Relaxed structures: InFeO3

Biaxial strain was applied to InFeO3 in the (0001) plane. Positive strain is tensile. The atoms and the rest of the lattice relaxed, so that the only stress is the imposed one.

InFeO3 (P63/mmc), -1% biaxial strain in the (0001) plane, spin-polarized, relaxed in PBEsol (VASP):
{"group": "P6_3/mmc", "cell": {"a": 3.273, "c": 11.916}, "sites": [["Fe", "2d", "1/3", "2/3", 0.75], ["In", "2a", 0, 0, 0], ["O", "2b", 0, 0, 0.25], ["O", "4f", "1/3", "2/3", 0.5895]]}

InFeO3 (P63/mmc), -2% biaxial strain in the (0001) plane, spin-polarized, relaxed in PBEsol (VASP):
{"group": "P6_3/mmc", "cell": {"a": 3.24, "c": 12.024}, "sites": [["Fe", "2d", "1/3", "2/3", 0.75], ["In", "2a", 0, 0, 0], ["O", "2b", 0, 0, 0.25], ["O", "4f", "1/3", "2/3", 0.5904]]}

InFeO3 (P63/mmc), -3% biaxial strain in the (0001) plane, spin-polarized, relaxed in PBEsol (VASP):
{"group": "P6_3/mmc", "cell": {"a": 3.207, "c": 12.129}, "sites": [["Fe", "2d", "1/3", "2/3", 0.75], ["In", "2a", 0, 0, 0], ["O", "2b", 0, 0, 0.25], ["O", "4f", "1/3", "2/3", 0.5912]]}

InFeO3 (P63/mmc), -3% biaxial strain in the (0001) plane, other dimensions held, spin-polarized, relaxed in PBEsol (VASP):
{"group": "P6_3/mmc", "cell": {"a": 3.207, "c": 11.81}, "sites": [["Fe", "2d", "1/3", "2/3", 0.75], ["In", "2a", 0, 0, 0], ["O", "2b", 0, 0, 0.25], ["O", "4f", "1/3", "2/3", 0.5903]]}
